Relaxed structures: HgGeSbBi

In HgGeSbBi, every Sb atom was replaced by P or As. Each began in the structure of HgGeSbBi, and the atoms and the lattice relaxed within its symmetry.

HgGeSbBi (R3m), unstable to distortion according to a learned potential, relaxed in PBE (VASP):
{"group": "R3m", "cell": {"a": 4.599, "c": 23.123}, "sites": [["Bi", "3a", 0, 0, 0.8792], ["Ge", "3a", 0, 0, 0.9992], ["Hg", "3a", 0, 0, 0.4971], ["Sb", "3a", 0, 0, 0.3745]]}

HgGeAsBi (R3m), held on the lattice of HgGeSbBi, relaxed in PBE (VASP):
{"group": "R3m", "cell": {"a": 4.599, "c": 23.123}, "sites": [["As", "3a", 0, 0, 0.6281], ["Bi", "3a", 0, 0, 0.1169], ["Ge", "3a", 0, 0, 0.9933], ["Hg", "3a", 0, 0, 0.5117]]}
